Relaxed structures: InSbS2Se

In InSbS2Se, a fraction x of the S atoms was replaced by Te. Every composition used one cell of 10 atoms with 4 of these sites, and the atoms and the lattice relaxed.

InSbS2Se (P21/m), relaxed in r2SCAN+D3(BJ) (our DFT code):
{"group": "P2_1/m", "cell": {"a": 6.324, "b": 5.334, "c": 7.899, "beta": 98.91}, "sites": [["In", "2e", 0.1226, 0.75, 0.3747], ["S", "2e", 0.0761, 0.25, 0.3833], ["S", "2e", 0.1093, 0.25, 0.9339], ["Sb", "2e", 0.2365, 0.75, 0.9392], ["Se", "2e", 0.4721, 0.75, 0.2495]]}

InSbS2Se (P21/m), relaxed in SCAN+rVV10 (VASP):
{"group": "P2_1/m", "cell": {"a": 6.28, "b": 5.351, "c": 7.91, "beta": 98.91}, "sites": [["In", "2e", 0.1195, 0.75, 0.3729], ["S", "2e", 0.0747, 0.25, 0.3827], ["S", "2e", 0.1115, 0.25, 0.9347], ["Sb", "2e", 0.2386, 0.75, 0.9375], ["Se", "2e", 0.4736, 0.75, 0.2509]]}

InSbS2Se (P21/m), relaxed in sX-LDA (VASP):
{"group": "P2_1/m", "cell": {"a": 6.298, "b": 5.261, "c": 7.854, "beta": 96.86}, "sites": [["In", "2e", 0.1159, 0.75, 0.3658], ["S", "2e", 0.086, 0.25, 0.3885], ["S", "2e", 0.1105, 0.25, 0.9355], ["Sb", "2e", 0.2324, 0.75, 0.9309], ["Se", "2e", 0.4632, 0.75, 0.2267]]}

InSbS2Se (P21/m), relaxed in HSE06+D3(BJ) (VASP):
{"group": "P2_1/m", "cell": {"a": 6.113, "b": 5.242, "c": 7.754, "beta": 99.86}, "sites": [["In", "2e", 0.1308, 0.75, 0.3748], ["S", "2e", 0.0743, 0.25, 0.3819], ["S", "2e", 0.1122, 0.25, 0.9404], ["Sb", "2e", 0.2439, 0.75, 0.9327], ["Se", "2e", 0.4897, 0.75, 0.255]]}

InSbS2Se (P21/m), relaxed in optB88-vdW (CP2K):
{"group": "P2_1/m", "cell": {"a": 6.437, "b": 5.447, "c": 7.934, "beta": 98.36}, "sites": [["In", "2e", 0.1253, 0.75, 0.3746], ["S", "2e", 0.0852, 0.25, 0.3868], ["S", "2e", 0.1069, 0.25, 0.931], ["Sb", "2e", 0.2387, 0.75, 0.9307], ["Se", "2e", 0.477, 0.75, 0.2457]]}

In2Sb2TeS3Se2 (Pm), unstable to distortion according to a learned potential, relaxed in rVV10 (our DFT code):
{"group": "Pm", "cell": {"a": 6.44, "b": 5.74, "c": 8.026, "beta": 99.89}, "sites": [["In", "1a", 0.8809, 0, 0.6225], ["In", "1b", 0.1372, 0.5, 0.395], ["S", "1a", 0.0756, 0, 0.3843], ["S", "1a", 0.1106, 0, 0.9316], ["S", "1b", 0.9337, 0.5, 0.6279], ["Sb", "1a", 0.7504, 0, 0.0534], ["Sb", "1b", 0.2503, 0.5, 0.9308], ["Se", "1a", 0.5215, 0, 0.7321], ["Se", "1b", 0.4766, 0.5, 0.261], ["Te", "1b", 0.8633, 0.5, 0.0613]]}

In2Sb2TeS3Se2 (Pm), unstable to distortion according to a learned potential, relaxed in SCAN+rVV10 (VASP):
{"group": "Pm", "cell": {"a": 6.368, "b": 5.627, "c": 7.959, "beta": 99.13}, "sites": [["In", "1a", 0.8904, 0, 0.6267], ["In", "1b", 0.1313, 0.5, 0.3913], ["S", "1a", 0.0722, 0, 0.3833], ["S", "1a", 0.1099, 0, 0.9327], ["S", "1b", 0.9388, 0.5, 0.6296], ["Sb", "1a", 0.7473, 0, 0.0493], ["Sb", "1b", 0.2477, 0.5, 0.9329], ["Se", "1a", 0.5313, 0, 0.7335], ["Se", "1b", 0.4686, 0.5, 0.2565], ["Te", "1b", 0.8625, 0.5, 0.0642]]}

In2Sb2TeS3Se2 (Pm), unstable to distortion according to a learned potential, relaxed in HSE06+D3(BJ) (VASP):
{"group": "Pm", "cell": {"a": 6.173, "b": 5.501, "c": 7.786, "beta": 100.46}, "sites": [["In", "1a", 0.8815, 0, 0.6273], ["In", "1b", 0.1358, 0.5, 0.3887], ["S", "1a", 0.073, 0, 0.3828], ["S", "1a", 0.1144, 0, 0.942], ["S", "1b", 0.9333, 0.5, 0.6251], ["Sb", "1a", 0.7435, 0, 0.0618], ["Sb", "1b", 0.2579, 0.5, 0.9278], ["Se", "1a", 0.5165, 0, 0.7338], ["Se", "1b", 0.4833, 0.5, 0.2618], ["Te", "1b", 0.8609, 0.5, 0.0489]]}

InSbTeSSe (Pm), unstable to distortion according to a learned potential, relaxed in rVV10 (our DFT code):
{"group": "Pm", "cell": {"a": 6.483, "b": 5.923, "c": 8.345, "beta": 98.69}, "sites": [["In", "1a", 0.9099, 0, 0.6393], ["In", "1b", 0.1225, 0.5, 0.3759], ["S", "1a", 0.1011, 0, 0.402], ["S", "1a", 0.1249, 0, 0.9373], ["Sb", "1a", 0.774, 0, 0.0551], ["Sb", "1b", 0.2523, 0.5, 0.9347], ["Se", "1a", 0.5434, 0, 0.7625], ["Se", "1b", 0.4621, 0.5, 0.2356], ["Te", "1b", 0.8495, 0.5, 0.603], ["Te", "1b", 0.8602, 0.5, 0.0546]]}

InSbTeSSe (Pm), unstable to distortion according to a learned potential, relaxed in SCAN+rVV10 (VASP):
{"group": "Pm", "cell": {"a": 6.435, "b": 5.825, "c": 8.249, "beta": 97.99}, "sites": [["In", "1a", 0.9151, 0, 0.6405], ["In", "1b", 0.123, 0.5, 0.3751], ["S", "1a", 0.0968, 0, 0.4001], ["S", "1a", 0.1218, 0, 0.936], ["Sb", "1a", 0.7705, 0, 0.0503], ["Sb", "1b", 0.2435, 0.5, 0.9348], ["Se", "1a", 0.5515, 0, 0.7609], ["Se", "1b", 0.4545, 0.5, 0.232], ["Te", "1b", 0.8587, 0.5, 0.0609], ["Te", "1b", 0.8646, 0.5, 0.6092]]}

InSbTeSSe (Pm), unstable to distortion according to a learned potential, relaxed in sX-LDA (VASP):
{"group": "Pm", "cell": {"a": 6.405, "b": 5.678, "c": 8.192, "beta": 96.86}, "sites": [["In", "1a", 0.9156, 0, 0.6457], ["In", "1b", 0.1177, 0.5, 0.3694], ["S", "1a", 0.1039, 0, 0.4039], ["S", "1a", 0.1226, 0, 0.9374], ["Sb", "1a", 0.7766, 0, 0.0567], ["Sb", "1b", 0.2465, 0.5, 0.9322], ["Se", "1a", 0.5556, 0, 0.7794], ["Se", "1b", 0.4498, 0.5, 0.2185], ["Te", "1b", 0.8488, 0.5, 0.6007], ["Te", "1b", 0.8628, 0.5, 0.0561]]}

InSbTeSSe (Pm), unstable to distortion according to a learned potential, relaxed in HSE06+D3(BJ) (VASP):
{"group": "Pm", "cell": {"a": 6.335, "b": 5.61, "c": 7.986, "beta": 97.54}, "sites": [["In", "1a", 0.9114, 0, 0.649], ["In", "1b", 0.1237, 0.5, 0.3692], ["S", "1a", 0.1163, 0, 0.4087], ["S", "1a", 0.1222, 0, 0.9463], ["Sb", "1a", 0.768, 0, 0.0731], ["Sb", "1b", 0.2567, 0.5, 0.9193], ["Se", "1a", 0.5427, 0, 0.7787], ["Se", "1b", 0.462, 0.5, 0.2206], ["Te", "1b", 0.8308, 0.5, 0.5896], ["Te", "1b", 0.8662, 0.5, 0.0455]]}

InSbTeSSe (Pm), unstable to distortion according to a learned potential, relaxed in optB88-vdW (CP2K):
{"group": "Pm", "cell": {"a": 6.569, "b": 5.92, "c": 8.342, "beta": 97.72}, "sites": [["In", "1a", 0.9134, 0, 0.6413], ["In", "1b", 0.1217, 0.5, 0.3755], ["S", "1a", 0.1047, 0, 0.404], ["S", "1a", 0.1209, 0, 0.935], ["Sb", "1a", 0.7719, 0, 0.0567], ["Sb", "1b", 0.2502, 0.5, 0.9316], ["Se", "1a", 0.5494, 0, 0.7671], ["Se", "1b", 0.4564, 0.5, 0.2289], ["Te", "1b", 0.8462, 0.5, 0.6013], ["Te", "1b", 0.8651, 0.5, 0.0585]]}

In2Sb2Te3SSe2 (Pm), unstable to distortion according to a learned potential, relaxed in rVV10 (our DFT code):
{"group": "Pm", "cell": {"a": 6.552, "b": 5.998, "c": 8.557, "beta": 98.12}, "sites": [["In", "1a", 0.8942, 0, 0.6413], ["In", "1b", 0.1012, 0.5, 0.3441], ["S", "1b", 0.8797, 0.5, 0.0595], ["Sb", "1a", 0.7547, 0, 0.0722], ["Sb", "1b", 0.2194, 0.5, 0.937], ["Se", "1a", 0.5492, 0, 0.7865], ["Se", "1b", 0.4563, 0.5, 0.2146], ["Te", "1a", 0.1474, 0, 0.9563], ["Te", "1a", 0.1675, 0, 0.4112], ["Te", "1b", 0.8303, 0.5, 0.5772]]}

In2Sb2Te3SSe2 (Pm), unstable to distortion according to a learned potential, relaxed in SCAN+rVV10 (VASP):
{"group": "Pm", "cell": {"a": 6.506, "b": 5.883, "c": 8.459, "beta": 97.17}, "sites": [["In", "1a", 0.8917, 0, 0.6416], ["In", "1b", 0.098, 0.5, 0.3419], ["S", "1b", 0.8834, 0.5, 0.0615], ["Sb", "1a", 0.7607, 0, 0.0733], ["Sb", "1b", 0.2227, 0.5, 0.9395], ["Se", "1a", 0.5554, 0, 0.7924], ["Se", "1b", 0.449, 0.5, 0.2135], ["Te", "1a", 0.1455, 0, 0.9494], ["Te", "1a", 0.1545, 0, 0.4061], ["Te", "1b", 0.8392, 0.5, 0.5807]]}

In2Sb2Te3SSe2 (Pm), unstable to distortion according to a learned potential, relaxed in HSE06+D3(BJ) (VASP):
{"group": "Pm", "cell": {"a": 6.465, "b": 5.566, "c": 8.124, "beta": 96.57}, "sites": [["In", "1a", 0.8868, 0, 0.6499], ["In", "1b", 0.1115, 0.5, 0.3368], ["S", "1b", 0.8884, 0.5, 0.0535], ["Sb", "1a", 0.7478, 0, 0.0947], ["Sb", "1b", 0.2244, 0.5, 0.9102], ["Se", "1a", 0.5459, 0, 0.8082], ["Se", "1b", 0.4583, 0.5, 0.188], ["Te", "1a", 0.1341, 0, 0.9665], ["Te", "1a", 0.1993, 0, 0.4375], ["Te", "1b", 0.8035, 0.5, 0.5548]]}

InSbTe2Se (P21/m), unstable to distortion according to a learned potential, relaxed in r2SCAN+D3(BJ) (our DFT code):
{"group": "P2_1/m", "cell": {"a": 6.528, "b": 6.127, "c": 8.61, "beta": 99.0}, "sites": [["In", "2e", 0.1032, 0.75, 0.3637], ["Sb", "2e", 0.2402, 0.75, 0.9517], ["Se", "2e", 0.4432, 0.75, 0.237], ["Te", "2e", 0.123, 0.25, 0.392], ["Te", "2e", 0.1546, 0.25, 0.9455]]}

InSbTe2Se (P21/m), unstable to distortion according to a learned potential, relaxed in rVV10 (our DFT code):
{"group": "P2_1/m", "cell": {"a": 6.523, "b": 6.274, "c": 8.709, "beta": 100.67}, "sites": [["In", "2e", 0.1065, 0.75, 0.3673], ["Sb", "2e", 0.2404, 0.75, 0.9514], ["Se", "2e", 0.4541, 0.75, 0.2459], ["Te", "2e", 0.1312, 0.25, 0.3941], ["Te", "2e", 0.1632, 0.25, 0.9494]]}

InSbTe2Se (P21/m), unstable to distortion according to a learned potential, relaxed in SCAN+rVV10 (VASP):
{"group": "P2_1/m", "cell": {"a": 6.481, "b": 6.144, "c": 8.581, "beta": 98.68}, "sites": [["In", "2e", 0.099, 0.75, 0.3619], ["Sb", "2e", 0.2383, 0.75, 0.9464], ["Se", "2e", 0.4428, 0.75, 0.2354], ["Te", "2e", 0.1237, 0.25, 0.39], ["Te", "2e", 0.16, 0.25, 0.9461]]}

InSbTe2Se (P21/m), unstable to distortion according to a learned potential, relaxed in sX-LDA (VASP):
{"group": "P2_1/m", "cell": {"a": 6.455, "b": 5.989, "c": 8.536, "beta": 98.66}, "sites": [["In", "2e", 0.1075, 0.75, 0.3619], ["Sb", "2e", 0.2385, 0.75, 0.9478], ["Se", "2e", 0.4452, 0.75, 0.2273], ["Te", "2e", 0.1276, 0.25, 0.3965], ["Te", "2e", 0.1536, 0.25, 0.9457]]}

InSbTe2Se (P21/m), unstable to distortion according to a learned potential, relaxed in HSE06+D3(BJ) (VASP):
{"group": "P2_1/m", "cell": {"a": 6.319, "b": 5.957, "c": 8.372, "beta": 100.13}, "sites": [["In", "2e", 0.115, 0.75, 0.3642], ["Sb", "2e", 0.2472, 0.75, 0.9392], ["Se", "2e", 0.4611, 0.75, 0.2363], ["Te", "2e", 0.1354, 0.25, 0.3991], ["Te", "2e", 0.1551, 0.25, 0.9534]]}
